Relaxed structures: MgCdHgS3

In MgCdHgS3, a fraction x of the S atoms was replaced by Te. Every composition used one cell of 12 atoms with 6 of these sites, and the atoms and the lattice relaxed.

MgCdHgS3 (Imm2), relaxed in PBEsol:
{"group": "Imm2", "cell": {"a": 4.108, "b": 4.11, "c": 17.162}, "sites": [["Cd", "2a", 0, 0, 0.0029], ["Hg", "2a", 0, 0, 0.3309], ["Mg", "2a", 0, 0, 0.6663], ["S", "2b", 0, 0.5, 0.0882], ["S", "2b", 0, 0.5, 0.4179], ["S", "2b", 0, 0.5, 0.7439]]}

Mg2Cd2Hg2TeS5 (C2), relaxed in r2SCAN:
{"group": "C2", "cell": {"a": 5.971, "b": 17.632, "c": 5.969, "beta": 90.38}, "sites": [["Cd", "4c", 0.2464, 0.247, 0.2411], ["Hg", "4c", 0.2444, 0.4122, 0.7348], ["Mg", "4c", 0.2281, 0.5915, 0.2735], ["S", "2a", 0, 0.3305, 0], ["S", "2a", 0, 0.6639, 0], ["S", "2b", 0, 0.1658, 0.5], ["S", "2b", 0, 0.5058, 0.5], ["S", "2b", 0, 0.8256, 0.5], ["Te", "2a", 0, 0.0071, 0]]}

Mg2Cd2Hg2Te3S3 (C2), relaxed in r2SCAN:
{"group": "C2", "cell": {"a": 6.188, "b": 18.311, "c": 6.209, "beta": 90.07}, "sites": [["Cd", "4c", 0.2172, 0.2474, 0.2397], ["Hg", "4c", 0.2339, 0.4188, 0.7626], ["Mg", "4c", 0.2453, 0.5835, 0.3052], ["S", "2a", 0, 0.3331, 0], ["S", "2b", 0, 0.164, 0.5], ["S", "2b", 0, 0.5019, 0.5], ["Te", "2a", 0, 0.0112, 0], ["Te", "2a", 0, 0.6595, 0], ["Te", "2b", 0, 0.8312, 0.5]]}

Mg2Cd2Hg2Te5S (C2), relaxed in r2SCAN:
{"group": "C2", "cell": {"a": 6.433, "b": 19.031, "c": 6.432, "beta": 90.04}, "sites": [["Cd", "4c", 0.2404, 0.7582, 0.7324], ["Hg", "4c", 0.2475, 0.5817, 0.2384], ["Mg", "4c", 0.2289, 0.9087, 0.275], ["S", "2b", 0, 0.8365, 0.5], ["Te", "2a", 0, 0.3387, 0], ["Te", "2a", 0, 0.6731, 0], ["Te", "2a", 0, 0.9915, 0], ["Te", "2b", 0, 0.1682, 0.5], ["Te", "2b", 0, 0.4948, 0.5]]}

MgCdHgTe3 (Imm2), relaxed in PBEsol:
{"group": "Imm2", "cell": {"a": 4.592, "b": 4.593, "c": 19.339}, "sites": [["Cd", "2a", 0, 0, 0.0007], ["Hg", "2a", 0, 0, 0.3328], ["Mg", "2a", 0, 0, 0.6666], ["Te", "2b", 0, 0.5, 0.0848], ["Te", "2b", 0, 0.5, 0.417], ["Te", "2b", 0, 0.5, 0.7481]]}
